Computed properties of C24H15F6O8PSe8 (P-1)

C24H15F6O8PSe8 was modelled from C24H15F6O8PS8 (P-1) by replacing S by Se.

How was it computed?
Structure relaxed by rVV10 in our DFT code. Also run on that structure: the hybrid HSE06+D3(BJ) (VASP).

Computing times, on virtual CPUs of a shared AMD EPYC server
Method | k-points | One run
rVV10 (our DFT code) | 3×2×2 | 1.7 min on 2 CPUs
r2SCAN+D3(BJ) (our DFT code) | 3×2×2 | 46 s on 2 CPUs
ωB97X (VASP) | 2×1×1 | not given
HSE06+D3(BJ) (VASP) | 2×1×1 | not given
One run is the wall time to compute the 62-atom cell from scratch, at fixed geometry with those k-points, plus any analysis of its bands, orbitals and charges, which differs between methods.

The formation energy's elemental references include diamond-cubic C and orthorhombic P.

Where are the atoms?
The crystal is triclinic (P-1). Its primitive cell in POSCAR format:
C24H15F6O8PSe8
1.0
7.2995 -0.0146 -0.0016
1.8706 9.8947 -0.1789
0.8182 4.183 10.1348
H C O F P Se
15 24 8 6 1 8
Direct
0.5392 0.8264 0.954
0.4608 0.1736 0.046
0.7498 0.7358 0.0459
0.2502 0.2642 0.9541
0.5472 0.8902 0.1567
0.4528 0.1098 0.8433
0.3631 0.7892 0.1681
0.6369 0.2108 0.8319
0.9094 0.7557 0.8654
0.0906 0.2443 0.1346
0.8123 0.6207 0.4829
0.1877 0.3793 0.5171
0 0.5 0
0.9429 0.3424 0.7927
0.0571 0.6576 0.2073
0.8246 0.8335 0.6624
0.1754 0.1665 0.3376
0.5878 0.507 0.1799
0.4122 0.493 0.8201
0.6131 0.5408 0.2855
0.3869 0.4592 0.7145
0.7234 0.0972 0.4562
0.2766 0.9028 0.5438
0.6809 0.2418 0.3794
0.3191 0.7582 0.6206
0.798 0.7965 0.5542
0.202 0.2035 0.4458
0.8751 0.5434 0.6883
0.1249 0.4566 0.3117
0.9092 0.5789 0.7992
0.0908 0.4211 0.2008
0.5976 0.747 0.047
0.4024 0.253 0.953
0.5143 0.7864 0.1619
0.4857 0.2136 0.8381
0.8823 0.7263 0.7835
0.1177 0.2737 0.2165
0.8243 0.6504 0.5673
0.1757 0.3496 0.4327
0.9665 0.4683 0.9079
0.0335 0.5317 0.0921
0.8992 0.4012 0.7027
0.1008 0.5988 0.2973
0.5506 0.608 0.057
0.4494 0.392 0.943
0.5976 0.6787 0.2842
0.4024 0.3213 0.7158
0.8393 0.1143 0.0397
0.1607 0.8857 0.9603
0.8448 0.9719 0.9143
0.1552 0.0281 0.0857
0.0549 0.1339 0.8692
0.9451 0.8661 0.1308
0 0 0
0.6259 0.3082 0.1977
0.3741 0.6918 0.8023
0.6761 0.3891 0.4499
0.3239 0.6109 0.5501
0.7748 0.0348 0.6382
0.2252 0.9652 0.3618
0.7454 0.947 0.3878
0.2546 0.053 0.6122

What does the calculation predict?
Property | rVV10 | HSE06+D3(BJ)
Band gap (eV) | 0.00 | 0.15
Formation energy (eV/atom) | −0.426 | n/a
Volume per atom (Å³) | 11.90 | n/a
Bulk modulus (GPa) | 19 | n/a

It has no band gap in rVV10.

What is known of its stability?
At 0 K, rVV10 finds it unstable, with imaginary vibration at the zone centre (down to 974i cm⁻¹).